Computed properties of HgBe6Te7 (I-4m2)

This crystal was modelled from HgZn6Te7 (I-4m2; itself made from ZnTe by substitution) by replacing Zn by Be.

Method
Structure relaxed by r2SCAN in the program VASP. Relaxed separately: PBEsol (VASP) and the machine-learned potential MACE-MPA-0.

Computing times, on virtual CPUs of a shared Intel Xeon server
Method | k-points | One run
r2SCAN (VASP) | 6×6×6 | 3.2 min on 12 CPUs
PBEsol (VASP) | 6×6×6 | 90 s on 4 CPUs
MACE-MPA-0 | n/a | under 1 s on 1 CPU
One run is the wall time to compute the 14-atom cell from scratch, at fixed geometry with those k-points, plus any analysis of its bands, orbitals and charges, which differs between methods.

Spin-orbit coupling is left out of the properties listed below, though the crystal holds Hg and Te.

Structure
The crystal is tetragonal (I-4m2). Its primitive cell in POSCAR format:
HgBe6Te7
1.0
0 -4.0708 0
-4.0708 0 0
2.0354 -2.0354 -20.5388
Be Te Hg
6 7 1
Direct
0.784 0.216 0.432
0.216 0.784 0.568
0.648 0.352 0.704
0.0798 0.9202 0.8405
0.9202 0.0798 0.1595
0.352 0.648 0.296
0.25 0.25 0.5
0.682 0.818 0.636
0.114 0.386 0.772
0.5467 0.9533 0.9066
0.9533 0.5467 0.0934
0.386 0.114 0.228
0.818 0.682 0.364
0.5 0.5 0

Properties
Property | Method and value
Band gap (eV) | r2SCAN gives 1.45, PBEsol gives 1.15
Formation energy (eV/atom) | r2SCAN gives −0.399, PBEsol gives −0.291, MACE-MPA-0 gives −0.334
Volume per atom (Å³) | r2SCAN gives 24.31, PBEsol gives 23.67, MACE-MPA-0 gives 24.74
Bulk modulus (GPa) | MACE-MPA-0 gives 60
Harmonic-mean electron mass (m_e) | r2SCAN gives 2.527

In r2SCAN the gap is indirect; the valence edge is mainly Te p; the conduction edge is mainly Hg s and Te p.

Stability
At 0 K, MACE-MPA-0 finds no imaginary vibration in a supercell of 56 atoms.